Crystal record: Mn3Ni5 (Cmmm)

The starting structure is a calculated one from the Alexandria database (agm002345876).

VASP relaxed the cell in PBEsol, with PBE PAW potentials (Mn_pv, Ni), a 500 eV cutoff, Gaussian smearing of 0.1 eV. That geometry also served for r2SCAN (VASP). A copy was also relaxed with the machine-learned potential PET-OMat-S.

Computing times, on virtual CPUs of a shared Intel Xeon server
Method | k-points | One run
PBEsol (VASP) | 7×7×10 | not given
r2SCAN (VASP) | 7×7×10 | not given
PET-OMat-S | n/a | under 1 s on 1 CPU
PBEsol+DMFT (w2dynamics) | 12×8×8 | 17 min on 16 CPUs
One run is the wall time to compute the 8-atom cell from scratch, at fixed geometry with those k-points, plus any analysis of its bands, orbitals and charges, which differs between methods. DMFT's k-points and times are for primitive cells, which can have fewer atoms, and one run covers its bands and all the iterations of its loop.

The formation energy's elemental references include antiferromagnetic fcc Mn. The density of states is a broadened average over interpolated bands, and can be 20% or more from the value at the Fermi level itself. The spins were started parallel, and another order may lie lower.

The crystal is orthorhombic (Cmmm). Its primitive cell in extended XYZ format, in Å:
8
Lattice="-3.66 3.337 0 3.66 3.337 0 0 0 -3.6984" pbc="T T T"
Mn 0 0 0
Mn -1.668 3.337 -1.849
Mn 1.668 3.337 -1.849
Ni 0 3.337 0
Ni 1.83 1.668 0
Ni -1.83 1.668 0
Ni 0 1.558 -1.849
Ni 0 5.116 -1.849

At 0 K, PET-OMat-S finds no imaginary vibration in a supercell of 64 atoms.

Property | PBEsol | PET-OMat-S | r2SCAN
Formation energy (eV/atom) | −0.008 | −0.077 | n/a
Spin moment per atom (μB) | 1.63 | n/a | 1.79
Volume per atom (Å³) | 11.29 | 11.73 | n/a
Bulk modulus (GPa) | n/a | 163 | n/a
Density of states at E_F (states/eV per atom) | 0.85 | n/a | 0.45

It has no band gap in PBEsol, and the states at the Fermi level are mainly Ni d and Mn d. Dynamical mean-field theory (PBEsol+DMFT in w2dynamics; U = 6 eV and J = 0.76 eV on Mn d; U = 8.5 eV and J = 0.93 eV on Ni d) describes the paramagnet at 600 K. Such results depend on U and J. The paramagnet is a bad metal, in which d electrons of Mn scatter too strongly to form quasiparticles, so it has no mass enhancement. It has unscreened d moments of up to 3.4 μB.